Relaxed structures: In5Ga3P8

In In5Ga3P8, one In atom in 10 (site 1 of 5) was replaced by Sn or Pb. All runs used one cell of 32 atoms, in which the atoms and the lattice relaxed.

In5Ga3P8 (P1), relaxed in r2SCAN:
32
Lattice="-6.7067 2.0246 -0.008 -0.0004 8.0972 0.0003 2.422 4.048 -13.9017" pbc="T T T"
P -1.831 6.072 -13.7
P -1.831 10.121 -13.7
In -1.243 8.097 -12.278
In -1.243 12.145 -12.278
P 1.235 4.048 -11.799
P 1.235 8.097 -11.799
In -4.863 8.097 -10.431
In -4.864 12.146 -10.43
P -2.383 8.097 -9.991
P -2.383 12.146 -9.991
In -1.8 6.073 -8.576
In -1.8 10.121 -8.576
P 0.693 6.073 -8.171
P 0.693 10.121 -8.171
In -5.429 6.073 -6.791
In -5.429 10.122 -6.791
P -2.93 6.073 -6.271
P -2.93 10.122 -6.27
Ga -2.417 4.049 -5.064
Ga -2.418 8.097 -5.064
P -0.063 4.048 -4.616
P -0.063 8.097 -4.615
Ga 0.564 2.024 -3.472
Ga 0.564 6.073 -3.472
P -3.753 4.049 -3.068
P -3.753 8.097 -3.068
Ga -3.127 2.024 -1.887
Ga -3.127 6.073 -1.887
P -0.767 2.024 -1.514
P -0.767 6.073 -1.514
In -0.064 4.049 -0.165
In -0.064 8.097 -0.165

In5Ga3P8 (P1), relaxed in PBEsol:
32
Lattice="-6.6805 2.0177 -0.0061 -0.0007 8.0684 0.0005 2.4161 4.0331 -13.837" pbc="T T T"
P -1.821 6.051 -13.632
P -1.822 10.085 -13.632
In -1.237 8.068 -12.219
In -1.237 12.102 -12.219
P 1.232 4.033 -11.743
P 1.232 8.068 -11.743
In -4.842 8.068 -10.38
In -4.843 12.102 -10.38
P -2.371 8.068 -9.943
P -2.372 12.102 -9.942
In -1.793 6.051 -8.535
In -1.793 10.085 -8.535
P 0.691 6.051 -8.133
P 0.691 10.085 -8.133
In -5.406 6.051 -6.758
In -5.407 10.086 -6.758
P -2.918 6.051 -6.242
P -2.918 10.085 -6.242
Ga -2.406 4.034 -5.042
Ga -2.407 8.068 -5.041
P -0.06 4.034 -4.594
P -0.061 8.068 -4.594
Ga 0.567 2.017 -3.458
Ga 0.567 6.051 -3.457
P -3.737 4.034 -3.052
P -3.737 8.069 -3.052
Ga -3.113 2.017 -1.878
Ga -3.114 6.051 -1.878
P -0.762 2.017 -1.506
P -0.762 6.051 -1.506
In -0.064 4.034 -0.163
In -0.064 8.068 -0.162

In5Ga3P8 (P1), relaxed in r2SCAN+rVV10:
32
Lattice="-6.6834 2.0177 -0.008 -0.0004 8.0694 0.0003 2.4135 4.034 -13.8585" pbc="T T T"
P -1.825 6.052 -13.659
P -1.825 10.086 -13.659
In -1.241 8.069 -12.24
In -1.241 12.104 -12.24
P 1.23 4.034 -11.763
P 1.23 8.069 -11.763
In -4.847 8.069 -10.398
In -4.847 12.104 -10.398
P -2.373 8.069 -9.96
P -2.373 12.104 -9.96
In -1.794 6.052 -8.547
In -1.795 10.087 -8.547
P 0.692 6.052 -8.145
P 0.692 10.086 -8.145
In -5.409 6.052 -6.768
In -5.409 10.087 -6.768
P -2.918 6.052 -6.249
P -2.918 10.087 -6.249
Ga -2.408 4.035 -5.047
Ga -2.409 8.069 -5.047
P -0.063 4.035 -4.6
P -0.063 8.069 -4.6
Ga 0.563 2.017 -3.462
Ga 0.563 6.052 -3.462
P -3.742 4.035 -3.059
P -3.742 8.07 -3.058
Ga -3.117 2.017 -1.883
Ga -3.117 6.052 -1.883
P -0.766 2.017 -1.511
P -0.766 6.052 -1.511
In -0.065 4.035 -0.165
In -0.065 8.069 -0.165

In5Ga3P8 (started in P1), relaxed in HSE06:
{"group": "Cm", "cell": {"a": 13.424, "b": 4.049, "c": 14.111, "beta": 99.83}, "sites": [["Ga", "2a", 0.2429, 0, 0.865], ["Ga", "2a", 0.2539, 0.5, 0.6355], ["Ga", "2a", 0.4972, 0, 0.7502], ["In", "2a", 0.002, 0.5, 0.2502], ["In", "2a", 0.0068, 0, 0.5115], ["In", "2a", 0.2481, 0.5, 0.1174], ["In", "2a", 0.2543, 0, 0.3829], ["In", "2a", 0.4935, 0.5, 0.9887], ["P", "2a", 0.1808, 0.5, 0.7798], ["P", "2a", 0.1858, 0, 0.0157], ["P", "2a", 0.1924, 0.5, 0.2816], ["P", "2a", 0.1995, 0, 0.5484], ["P", "2a", 0.4239, 0, 0.8919], ["P", "2a", 0.4355, 0.5, 0.6676], ["P", "2a", 0.4387, 0.5, 0.1515], ["P", "2a", 0.4451, 0, 0.412]]}

Sn substituting for In (site 1 of 5) in In5Ga3P8 (P1), 1 in 10, relaxed in r2SCAN:
32
Lattice="-6.6996 2.0494 0.0047 -0.0031 8.1872 -0.0039 2.4462 4.0994 -13.8579" pbc="T T T"
P -1.797 10.237 -13.656
P -1.8 6.149 -13.647
In -1.24 8.209 -12.222
In -1.245 12.273 -12.241
P 1.264 4.098 -11.778
P 1.244 8.188 -11.759
In -4.837 8.205 -10.382
In -4.827 12.274 -10.389
P -2.36 8.191 -9.934
P -2.345 12.286 -9.943
In -1.787 6.146 -8.526
In -1.782 10.238 -8.531
P 0.712 6.138 -8.137
P 0.718 10.241 -8.142
In -5.399 10.239 -6.763
In -5.406 6.146 -6.745
P -2.909 6.142 -6.222
P -2.904 10.239 -6.226
Ga -2.402 8.19 -5.052
Ga -2.404 4.098 -5.041
P -0.051 4.098 -4.575
P -0.047 8.188 -4.595
Ga 0.578 2.045 -3.486
Ga 0.579 6.149 -3.489
P -3.738 8.189 -3.051
P -3.738 4.099 -3.038
Ga -3.16 2.046 -1.925
Ga -3.154 6.149 -1.911
P -0.784 2.075 -1.512
P -0.772 6.118 -1.516
In -0.059 4.096 -0.152
Sn -0.078 8.191 -0.212

Sn substituting for In (site 1 of 5) in In5Ga3P8 (P1), 1 in 10, relaxed in PBEsol:
32
Lattice="-6.6766 2.0413 0.0085 -0.0038 8.1526 -0.0013 2.444 4.0775 -13.7977" pbc="T T T"
P -1.788 6.118 -13.586
P -1.787 10.19 -13.592
In -1.238 8.169 -12.164
In -1.24 12.216 -12.182
P 1.258 4.076 -11.719
P 1.237 8.148 -11.705
In -4.821 8.167 -10.329
In -4.812 12.216 -10.337
P -2.351 8.155 -9.886
P -2.337 12.231 -9.895
In -1.781 6.118 -8.488
In -1.774 10.193 -8.49
P 0.708 6.108 -8.098
P 0.717 10.196 -8.102
In -5.384 6.118 -6.708
In -5.378 10.193 -6.729
P -2.896 6.116 -6.194
P -2.892 10.195 -6.197
Ga -2.389 4.08 -5.021
Ga -2.388 8.156 -5.031
P -0.046 4.078 -4.551
P -0.041 8.154 -4.574
Ga 0.587 2.032 -3.474
Ga 0.584 6.124 -3.478
P -3.718 4.083 -3.024
P -3.723 8.154 -3.037
Ga -3.145 2.036 -1.916
Ga -3.139 6.125 -1.897
P -0.775 2.062 -1.508
P -0.764 6.094 -1.51
Sn -0.077 8.155 -0.202
In -0.06 4.077 -0.145

Sn substituting for In (site 1 of 5) in In5Ga3P8 (P1), 1 in 10, relaxed in r2SCAN+rVV10:
32
Lattice="-6.6706 2.0445 0.0108 -0.0033 8.1671 -0.0039 2.4482 4.0892 -13.7979" pbc="T T T"
P -1.786 6.134 -13.589
P -1.778 10.212 -13.596
In -1.232 8.188 -12.169
In -1.236 12.243 -12.189
P 1.266 4.088 -11.73
P 1.244 8.167 -11.707
In -4.811 8.185 -10.331
In -4.802 12.245 -10.34
P -2.341 8.17 -9.886
P -2.326 12.256 -9.896
In -1.773 6.131 -8.484
In -1.768 10.213 -8.489
P 0.718 6.121 -8.097
P 0.725 10.217 -8.104
In -5.374 6.13 -6.704
In -5.367 10.215 -6.725
P -2.885 6.127 -6.186
P -2.88 10.214 -6.191
Ga -2.385 4.087 -5.016
Ga -2.383 8.171 -5.027
P -0.038 8.169 -4.57
P -0.043 4.087 -4.548
Ga 0.582 2.039 -3.472
Ga 0.583 6.135 -3.478
P -3.715 4.089 -3.02
P -3.718 8.169 -3.033
Ga -3.146 2.041 -1.918
Ga -3.138 6.134 -1.902
P -0.778 2.069 -1.505
P -0.766 6.103 -1.51
In -0.062 4.086 -0.151
Sn -0.083 8.17 -0.215

Sn substituting for In (site 1 of 5) in In5Ga3P8 (P1), 1 in 10, relaxed in HSE06:
32
Lattice="-6.7228 2.0455 -0.0024 -0.0064 8.1609 -0.0087 2.4404 4.0933 -13.8808" pbc="T T T"
P -1.819 6.135 -13.663
P -1.822 10.213 -13.672
In -1.254 12.242 -12.258
In -1.25 8.19 -12.24
P 1.257 4.087 -11.795
P 1.233 8.167 -11.778
In -4.863 8.186 -10.407
In -4.854 12.243 -10.412
P -2.385 8.171 -9.961
P -2.373 12.25 -9.969
In -1.801 6.133 -8.556
In -1.798 10.211 -8.559
P 0.697 6.123 -8.162
P 0.7 10.211 -8.166
In -5.437 6.134 -6.775
In -5.433 10.213 -6.791
P -2.938 6.128 -6.261
P -2.936 10.209 -6.263
Ga -2.422 4.09 -5.062
Ga -2.421 8.168 -5.073
P -0.06 4.088 -4.6
P -0.058 8.164 -4.617
Ga 0.578 2.043 -3.491
Ga 0.576 6.131 -3.492
P -3.756 4.09 -3.055
P -3.756 8.166 -3.066
Ga -3.163 2.045 -1.918
Ga -3.163 6.133 -1.904
P -0.78 2.066 -1.509
P -0.774 6.101 -1.51
Sn -0.07 8.166 -0.203
In -0.055 4.083 -0.142

Pb substituting for In (site 1 of 5) in In5Ga3P8 (P1), 1 in 10, relaxed in r2SCAN:
32
Lattice="-6.7457 2.0339 -0.0158 -0.0029 8.126 -0.0061 2.4219 4.0726 -13.9806" pbc="T T T"
P -1.696 6.096 -13.755
P -1.855 10.163 -13.786
In -1.229 8.152 -12.336
In -1.252 12.172 -12.326
P 1.252 8.144 -11.854
P 1.203 4.048 -11.736
In -4.897 8.154 -10.472
In -4.885 12.17 -10.437
P -2.403 8.134 -10.056
P -2.399 12.192 -10.034
In -1.81 6.108 -8.628
In -1.817 10.156 -8.622
P 0.687 6.122 -8.213
P 0.677 10.14 -8.192
In -5.468 6.109 -6.872
In -5.473 10.159 -6.807
P -2.966 6.102 -6.326
P -2.962 10.159 -6.313
Ga -2.446 4.074 -5.113
Ga -2.451 8.125 -5.106
P -0.078 4.079 -4.699
P -0.094 8.124 -4.638
Ga 0.552 2.058 -3.551
Ga 0.55 6.083 -3.522
P -3.816 4.068 -3.123
P -3.796 8.128 -3.1
Ga -3.154 2.051 -1.939
Ga -3.185 6.083 -1.927
P -0.802 2.147 -1.619
P -0.823 6 -1.592
Pb -0.055 8.141 -0.179
In -0.06 4.068 -0.149

Pb substituting for In (site 1 of 5) in In5Ga3P8 (P1), 1 in 10, relaxed in PBEsol:
32
Lattice="-6.7123 2.0282 -0.0106 -0.0032 8.102 -0.0079 2.4212 4.0636 -13.9241" pbc="T T T"
P -1.701 6.087 -13.699
P -1.831 10.139 -13.726
In -1.228 8.134 -12.282
In -1.248 12.145 -12.276
P 1.247 8.121 -11.806
P 1.207 4.041 -11.701
In -4.866 8.134 -10.426
In -4.856 12.138 -10.394
P -2.385 8.113 -10.01
P -2.379 12.16 -9.992
In -1.799 6.093 -8.589
In -1.806 10.13 -8.585
P 0.69 6.105 -8.181
P 0.68 10.112 -8.162
In -5.435 6.093 -6.839
In -5.438 10.132 -6.777
P -2.944 6.085 -6.298
P -2.939 10.131 -6.286
Ga -2.426 4.064 -5.092
Ga -2.432 8.103 -5.088
P -0.068 4.067 -4.676
P -0.084 8.1 -4.618
Ga 0.561 2.052 -3.537
Ga 0.562 6.066 -3.512
P -3.786 4.059 -3.105
P -3.766 8.106 -3.086
Ga -3.141 2.046 -1.929
Ga -3.167 6.068 -1.919
P -0.789 2.134 -1.602
P -0.809 5.972 -1.586
Pb -0.068 8.107 -0.186
In -0.055 4.051 -0.139

Pb substituting for In (site 1 of 5) in In5Ga3P8 (P1), 1 in 10, relaxed in r2SCAN+rVV10:
32
Lattice="-6.7208 2.0266 -0.0165 -0.0031 8.096 -0.0056 2.4109 4.0567 -13.934" pbc="T T T"
P -1.69 6.071 -13.71
P -1.852 10.123 -13.743
In -1.229 8.121 -12.295
In -1.249 12.123 -12.286
P 1.245 8.114 -11.815
P 1.2 4.031 -11.699
In -4.881 8.124 -10.439
In -4.867 12.124 -10.402
P -2.395 8.103 -10.023
P -2.388 12.146 -10
In -1.805 6.085 -8.597
In -1.811 10.117 -8.591
P 0.685 6.101 -8.186
P 0.676 10.101 -8.163
In -5.448 6.087 -6.849
In -5.452 10.121 -6.781
P -2.955 6.079 -6.303
P -2.95 10.121 -6.289
Ga -2.437 4.059 -5.094
Ga -2.443 8.094 -5.088
P -0.078 4.064 -4.682
P -0.095 8.093 -4.619
Ga 0.549 2.05 -3.541
Ga 0.548 6.06 -3.509
P -3.806 4.053 -3.114
P -3.784 8.098 -3.09
Ga -3.145 2.043 -1.936
Ga -3.175 6.06 -1.922
P -0.803 2.143 -1.617
P -0.823 5.981 -1.587
Pb -0.054 8.115 -0.181
In -0.062 4.055 -0.149

Pb substituting for In (site 1 of 5) in In5Ga3P8 (P1), 1 in 10, relaxed in HSE06:
32
Lattice="-6.7505 2.034 -0.0155 -0.0033 8.1249 -0.006 2.4239 4.0718 -13.9741" pbc="T T T"
P -1.855 10.159 -13.766
P -1.708 6.093 -13.739
In -1.23 8.146 -12.325
In -1.248 12.17 -12.316
P 1.25 8.141 -11.843
P 1.208 4.048 -11.738
In -4.901 8.151 -10.467
In -4.89 12.171 -10.437
P -2.408 8.132 -10.05
P -2.404 12.19 -10.031
In -1.812 6.106 -8.63
In -1.819 10.155 -8.624
P 0.683 6.12 -8.213
P 0.673 10.14 -8.194
In -5.475 6.109 -6.874
In -5.48 10.159 -6.812
P -2.974 6.101 -6.335
P -2.971 10.157 -6.322
Ga -2.449 4.073 -5.115
Ga -2.455 8.124 -5.11
P -0.075 4.078 -4.703
P -0.092 8.123 -4.642
Ga 0.551 2.059 -3.547
Ga 0.553 6.082 -3.519
P -3.815 4.067 -3.119
P -3.792 8.127 -3.096
Ga -3.152 2.053 -1.93
Ga -3.182 6.08 -1.917
P -0.798 2.154 -1.606
P -0.814 6 -1.578
Pb -0.054 8.144 -0.181
In -0.055 4.07 -0.138
